Relaxed structures: SiP2O7

In SiP2O7, one Si atom in 4 was replaced by Ga, In or Bi. All runs used one cell of 40 atoms, in which the atoms and the lattice relaxed.

SiP2O7 (P21/c), relaxed in r2SCAN:
{"group": "P2_1/c", "cell": {"a": 4.307, "b": 7.156, "c": 6.295, "beta": 103.79}, "sites": [["O", "2d", 0.5, 0, 0.5], ["O", "4e", 0.1495, 0.5107, 0.2626], ["O", "4e", 0.2359, 0.207, 0.0914], ["O", "4e", 0.3102, 0.6433, 0.639], ["P", "4e", 0.3871, 0.1117, 0.6833], ["Si", "2a", 0, 0, 0]]}

SiP2O7 (P21/c), relaxed in r2SCAN+D3(BJ):
{"group": "P2_1/c", "cell": {"a": 4.298, "b": 7.135, "c": 6.276, "beta": 103.87}, "sites": [["O", "2d", 0.5, 0, 0.5], ["O", "4e", 0.1476, 0.511, 0.2614], ["O", "4e", 0.2358, 0.2064, 0.0908], ["O", "4e", 0.3108, 0.6439, 0.6383], ["P", "4e", 0.3865, 0.1118, 0.6831], ["Si", "2a", 0, 0, 0]]}

Ga substituting for Si in SiP2O7 (P21/c), 1 in 4, spin-polarized, relaxed in r2SCAN:
{"group": "P-1", "cell": {"a": 6.801, "b": 7.228, "c": 8.505, "alpha": 90.68, "beta": 111.56, "gamma": 90.5}, "sites": [["Ga", "1g", 0, 0.5, 0.5], ["O", "1c", 0, 0.5, 0], ["O", "1h", 0.5, 0.5, 0.5], ["O", "2i", 0.0175, 0.1411, 0.1683], ["O", "2i", 0.0546, 0.4907, 0.2981], ["O", "2i", 0.0804, 0.7967, 0.173], ["O", "2i", 0.1799, 0.2801, 0.5846], ["O", "2i", 0.2025, 0.9851, 0.4452], ["O", "2i", 0.2431, 0.6589, 0.5962], ["O", "2i", 0.2704, 0.9935, 0.7596], ["O", "2i", 0.2729, 0.3617, 0.9123], ["O", "2i", 0.2887, 0.0129, 0.0582], ["O", "2i", 0.3415, 0.709, 0.9378], ["O", "2i", 0.3913, 0.2119, 0.3202], ["O", "2i", 0.4555, 0.5062, 0.1928], ["O", "2i", 0.4666, 0.869, 0.3383], ["P", "2i", 0.0336, 0.3885, 0.8531], ["P", "2i", 0.2212, 0.8873, 0.9015], ["P", "2i", 0.2946, 0.1025, 0.608], ["P", "2i", 0.4739, 0.6146, 0.6501], ["Si", "1e", 0.5, 0.5, 0], ["Si", "2i", 0.2405, 0.0028, 0.2489]]}

Ga substituting for Si in SiP2O7 (P21/c), 1 in 4, spin-polarized, relaxed in PBEsol:
{"group": "P-1", "cell": {"a": 6.818, "b": 7.247, "c": 8.52, "alpha": 90.65, "beta": 111.52, "gamma": 90.49}, "sites": [["Ga", "1g", 0, 0.5, 0.5], ["O", "1c", 0, 0.5, 0], ["O", "1h", 0.5, 0.5, 0.5], ["O", "2i", 0.0186, 0.1419, 0.1676], ["O", "2i", 0.0561, 0.4892, 0.2985], ["O", "2i", 0.0804, 0.7971, 0.1732], ["O", "2i", 0.18, 0.2813, 0.5857], ["O", "2i", 0.2018, 0.9847, 0.445], ["O", "2i", 0.2418, 0.66, 0.596], ["O", "2i", 0.2703, 0.993, 0.7595], ["O", "2i", 0.2735, 0.3606, 0.9118], ["O", "2i", 0.2899, 0.0134, 0.0587], ["O", "2i", 0.3409, 0.7079, 0.9375], ["O", "2i", 0.392, 0.2111, 0.3211], ["O", "2i", 0.4542, 0.5062, 0.1922], ["O", "2i", 0.4661, 0.8675, 0.3381], ["P", "2i", 0.0337, 0.3886, 0.8526], ["P", "2i", 0.2208, 0.8871, 0.9017], ["P", "2i", 0.2945, 0.1032, 0.6076], ["P", "2i", 0.473, 0.6149, 0.65], ["Si", "1e", 0.5, 0.5, 0], ["Si", "2i", 0.2412, 0.0026, 0.2497]]}

Ga substituting for Si in SiP2O7 (P21/c), 1 in 4, spin-polarized, relaxed in r2SCAN+D3(BJ):
{"group": "P-1", "cell": {"a": 6.778, "b": 7.205, "c": 8.487, "alpha": 90.68, "beta": 111.53, "gamma": 90.48}, "sites": [["Ga", "1g", 0, 0.5, 0.5], ["O", "1c", 0, 0.5, 0], ["O", "1h", 0.5, 0.5, 0.5], ["O", "2i", 0.0174, 0.1417, 0.168], ["O", "2i", 0.0564, 0.4904, 0.2986], ["O", "2i", 0.0806, 0.7972, 0.1727], ["O", "2i", 0.1793, 0.2807, 0.5844], ["O", "2i", 0.2012, 0.9848, 0.4451], ["O", "2i", 0.2429, 0.6596, 0.597], ["O", "2i", 0.2706, 0.9939, 0.7597], ["O", "2i", 0.2729, 0.3613, 0.9114], ["O", "2i", 0.2898, 0.0135, 0.0585], ["O", "2i", 0.3421, 0.7086, 0.9378], ["O", "2i", 0.3911, 0.2114, 0.3207], ["O", "2i", 0.4541, 0.5064, 0.1925], ["O", "2i", 0.4665, 0.8681, 0.3388], ["P", "2i", 0.0331, 0.3886, 0.8527], ["P", "2i", 0.2217, 0.8874, 0.9018], ["P", "2i", 0.2943, 0.1027, 0.6078], ["P", "2i", 0.4742, 0.6146, 0.6503], ["Si", "1e", 0.5, 0.5, 0], ["Si", "2i", 0.2404, 0.0028, 0.2489]]}

In substituting for Si in SiP2O7 (P21/c), 1 in 4, spin-polarized, relaxed in r2SCAN:
{"group": "P-1", "cell": {"a": 6.882, "b": 7.291, "c": 8.588, "alpha": 91.42, "beta": 111.56, "gamma": 90.61}, "sites": [["In", "1g", 0, 0.5, 0.5], ["O", "1c", 0, 0.5, 0], ["O", "1h", 0.5, 0.5, 0.5], ["O", "2i", 0.01, 0.1408, 0.1752], ["O", "2i", 0.0667, 0.4961, 0.2899], ["O", "2i", 0.0735, 0.8015, 0.1683], ["O", "2i", 0.1969, 0.2718, 0.5961], ["O", "2i", 0.2028, 0.9834, 0.4488], ["O", "2i", 0.2618, 0.6733, 0.6037], ["O", "2i", 0.2707, 0.3666, 0.9107], ["O", "2i", 0.2807, 0.0156, 0.0586], ["O", "2i", 0.286, 0.9924, 0.7687], ["O", "2i", 0.346, 0.712, 0.9445], ["O", "2i", 0.3731, 0.2165, 0.3188], ["O", "2i", 0.4549, 0.5034, 0.1924], ["O", "2i", 0.4591, 0.8788, 0.3372], ["P", "2i", 0.0334, 0.3859, 0.8565], ["P", "2i", 0.226, 0.8877, 0.9042], ["P", "2i", 0.3053, 0.0943, 0.6146], ["P", "2i", 0.4848, 0.6167, 0.6535], ["Si", "1e", 0.5, 0.5, 0], ["Si", "2i", 0.2319, 0.006, 0.2476]]}

In substituting for Si in SiP2O7 (P21/c), 1 in 4, spin-polarized, relaxed in PBEsol:
{"group": "P-1", "cell": {"a": 6.896, "b": 7.313, "c": 8.6, "alpha": 91.39, "beta": 111.52, "gamma": 90.56}, "sites": [["In", "1g", 0, 0.5, 0.5], ["O", "1c", 0, 0.5, 0], ["O", "1h", 0.5, 0.5, 0.5], ["O", "2i", 0.0111, 0.1418, 0.1749], ["O", "2i", 0.0674, 0.4947, 0.2902], ["O", "2i", 0.0733, 0.8019, 0.1682], ["O", "2i", 0.1967, 0.2728, 0.5975], ["O", "2i", 0.2017, 0.983, 0.4483], ["O", "2i", 0.2603, 0.6742, 0.6035], ["O", "2i", 0.2717, 0.3652, 0.9108], ["O", "2i", 0.2818, 0.0159, 0.0591], ["O", "2i", 0.2866, 0.9916, 0.7688], ["O", "2i", 0.3451, 0.7105, 0.9443], ["O", "2i", 0.3736, 0.216, 0.3196], ["O", "2i", 0.4542, 0.5037, 0.192], ["O", "2i", 0.4589, 0.8776, 0.3376], ["P", "2i", 0.0337, 0.3858, 0.8561], ["P", "2i", 0.2256, 0.8873, 0.9044], ["P", "2i", 0.3048, 0.0947, 0.6141], ["P", "2i", 0.4838, 0.617, 0.6534], ["Si", "1e", 0.5, 0.5, 0], ["Si", "2i", 0.2324, 0.0056, 0.2483]]}

In substituting for Si in SiP2O7 (P21/c), 1 in 4, spin-polarized, relaxed in r2SCAN+D3(BJ):
{"group": "P-1", "cell": {"a": 6.858, "b": 7.268, "c": 8.568, "alpha": 91.43, "beta": 111.53, "gamma": 90.58}, "sites": [["In", "1g", 0, 0.5, 0.5], ["O", "1c", 0, 0.5, 0], ["O", "1h", 0.5, 0.5, 0.5], ["O", "2i", 0.0097, 0.1416, 0.1748], ["O", "2i", 0.0689, 0.4962, 0.2905], ["O", "2i", 0.0736, 0.8022, 0.168], ["O", "2i", 0.1965, 0.2725, 0.5961], ["O", "2i", 0.2011, 0.9831, 0.4486], ["O", "2i", 0.2617, 0.6739, 0.6047], ["O", "2i", 0.2705, 0.3664, 0.9098], ["O", "2i", 0.2818, 0.0163, 0.059], ["O", "2i", 0.2864, 0.9929, 0.769], ["O", "2i", 0.3469, 0.7117, 0.9448], ["O", "2i", 0.3729, 0.2161, 0.3195], ["O", "2i", 0.4535, 0.5036, 0.1921], ["O", "2i", 0.4591, 0.8781, 0.338], ["P", "2i", 0.0328, 0.3858, 0.8561], ["P", "2i", 0.2266, 0.8879, 0.9046], ["P", "2i", 0.3049, 0.0944, 0.6143], ["P", "2i", 0.4851, 0.6167, 0.6537], ["Si", "1e", 0.5, 0.5, 0], ["Si", "2i", 0.2317, 0.006, 0.2478]]}

Bi substituting for Si in SiP2O7 (P21/c), 1 in 4, spin-polarized, relaxed in r2SCAN:
{"group": "P-1", "cell": {"a": 6.912, "b": 7.342, "c": 8.622, "alpha": 91.58, "beta": 111.62, "gamma": 90.2}, "sites": [["Bi", "1g", 0, 0.5, 0.5], ["O", "1c", 0, 0.5, 0], ["O", "1h", 0.5, 0.5, 0.5], ["O", "2i", 0.0086, 0.1416, 0.175], ["O", "2i", 0.0708, 0.803, 0.1672], ["O", "2i", 0.0743, 0.4977, 0.284], ["O", "2i", 0.2022, 0.9862, 0.4477], ["O", "2i", 0.2037, 0.2719, 0.6039], ["O", "2i", 0.2684, 0.6781, 0.6059], ["O", "2i", 0.2704, 0.3686, 0.9115], ["O", "2i", 0.2786, 0.015, 0.0584], ["O", "2i", 0.2842, 0.991, 0.7681], ["O", "2i", 0.3464, 0.7123, 0.944], ["O", "2i", 0.3686, 0.2203, 0.3167], ["O", "2i", 0.4541, 0.5052, 0.1919], ["O", "2i", 0.4596, 0.8834, 0.336], ["P", "2i", 0.0353, 0.3814, 0.8612], ["P", "2i", 0.2263, 0.8883, 0.9046], ["P", "2i", 0.3059, 0.0912, 0.6139], ["P", "2i", 0.4909, 0.6153, 0.6565], ["Si", "1e", 0.5, 0.5, 0], ["Si", "2i", 0.2322, 0.0078, 0.2501]]}

Bi substituting for Si in SiP2O7 (P21/c), 1 in 4, spin-polarized, relaxed in PBEsol (doubtful):
{"group": "P-1", "cell": {"a": 6.932, "b": 7.363, "c": 8.639, "alpha": 91.53, "beta": 111.56, "gamma": 90.16}, "sites": [["Bi", "1g", 0, 0.5, 0.5], ["O", "1c", 0, 0.5, 0], ["O", "1h", 0.5, 0.5, 0.5], ["O", "2i", 0.0094, 0.1423, 0.1748], ["O", "2i", 0.0707, 0.8033, 0.1681], ["O", "2i", 0.0718, 0.4945, 0.2823], ["O", "2i", 0.2007, 0.9866, 0.4474], ["O", "2i", 0.2043, 0.2728, 0.6064], ["O", "2i", 0.2677, 0.6801, 0.6049], ["O", "2i", 0.2722, 0.366, 0.9133], ["O", "2i", 0.2793, 0.0147, 0.059], ["O", "2i", 0.2858, 0.9901, 0.7688], ["O", "2i", 0.3449, 0.7103, 0.9436], ["O", "2i", 0.3678, 0.2204, 0.3167], ["O", "2i", 0.4548, 0.5061, 0.1921], ["O", "2i", 0.459, 0.8829, 0.3369], ["P", "2i", 0.0367, 0.3809, 0.8612], ["P", "2i", 0.2259, 0.8875, 0.9049], ["P", "2i", 0.3061, 0.0914, 0.614], ["P", "2i", 0.49, 0.6158, 0.6564], ["Si", "1e", 0.5, 0.5, 0], ["Si", "2i", 0.2322, 0.0078, 0.2503]]}

Bi substituting for Si in SiP2O7 (P21/c), 1 in 4, spin-polarized, relaxed in r2SCAN+D3(BJ):
{"group": "P-1", "cell": {"a": 6.888, "b": 7.318, "c": 8.603, "alpha": 91.59, "beta": 111.59, "gamma": 90.21}, "sites": [["Bi", "1g", 0, 0.5, 0.5], ["O", "1c", 0, 0.5, 0], ["O", "1h", 0.5, 0.5, 0.5], ["O", "2i", 0.0083, 0.1425, 0.1746], ["O", "2i", 0.071, 0.8039, 0.1668], ["O", "2i", 0.0765, 0.4983, 0.2847], ["O", "2i", 0.2005, 0.9858, 0.4475], ["O", "2i", 0.2038, 0.2727, 0.6039], ["O", "2i", 0.2684, 0.6786, 0.607], ["O", "2i", 0.2702, 0.3683, 0.9107], ["O", "2i", 0.2797, 0.0158, 0.0588], ["O", "2i", 0.2846, 0.9916, 0.7683], ["O", "2i", 0.3474, 0.7121, 0.9443], ["O", "2i", 0.3682, 0.2199, 0.3174], ["O", "2i", 0.4527, 0.5055, 0.1915], ["O", "2i", 0.4593, 0.8828, 0.3368], ["P", "2i", 0.0347, 0.3812, 0.8608], ["P", "2i", 0.2269, 0.8885, 0.9049], ["P", "2i", 0.3058, 0.0913, 0.6136], ["P", "2i", 0.4912, 0.6153, 0.6567], ["Si", "1e", 0.5, 0.5, 0], ["Si", "2i", 0.2319, 0.0079, 0.2501]]}
